LuV4Si2 (P42/mnm)

The starting structure is that of SmRe4Si2 (P42/mnm), with Re replaced by V, and Sm replaced by Lu.

Method
VASP relaxed the atoms and the lattice in PBE, with PBE PAW potentials (Si, V_pv, Lu_3), a 520 eV cutoff, Gaussian smearing of 0.1 eV and 3×3×8 k-points along the computed cell's own vectors. The spins are collinear and spin–orbit coupling is left out, so no moment has an orbital part. An atom's moment is the part within a sphere round it, so the atoms' moments needn't add up to the cell's.

Computing times, on virtual CPUs of a shared server
Method | k-points | Work | Runs | Total CPU time
PBE (VASP) | 3×3×8 | 1 cell of 14 atoms, relaxed | 5 | 4.9 h
A total includes any relaxation, mostly from another method's geometry, and further runs for band edges, spin states, other properties or references, whose cells and meshes can differ.

The atoms moved far, or the cell changed much in shape, as it relaxed. So its bonds may not be those of the starting structure. The PBE formation energy is against the pure elements, each relaxed by the same method, and has no fitted corrections. In a test on known compounds, such values lay typically 0.05 eV per atom from measured enthalpies, and over 0.18 in one case of ten. It doesn't show whether the crystal is stable against other compounds.

Results
Property | Method and value
Net spin moment of the 14-atom cell | PBE gives 0.00 μB
Formation energy | PBE gives −0.394 eV/atom
Volume | PBE gives 15.62 Å³ per atom

In PBE the state given has no atom with a moment of 0.1 μB or more, and no gap or one of under 0.1 eV. Its spins started with sizes of 2.5 μB on V. The crystal was first relaxed from a start with parallel spins, and two other patterns of signs were then tried at that geometry. Both ended with much the same moments as the first. An order that wasn't tried may lie lower. The relaxation kept the symmetry of the atoms and their starting spins. Any distortions of under 0.02 Å were then averaged out.

Structure
The crystal is tetragonal, P42/mnm (No. 136), with a = 8.129 Å, c = 3.309 Å. These and the sites are of the conventional cell, and the computed one has 14 atoms.

Element | Site | Position | Spin moment in PBE (μB)
Si | 4g | 0.2069, 0.7931, 0 | 0.00
V | 8i | 0.0719, 0.3403, 0 | 0.00
Lu | 2b | 0, 0, 1/2 | 0.00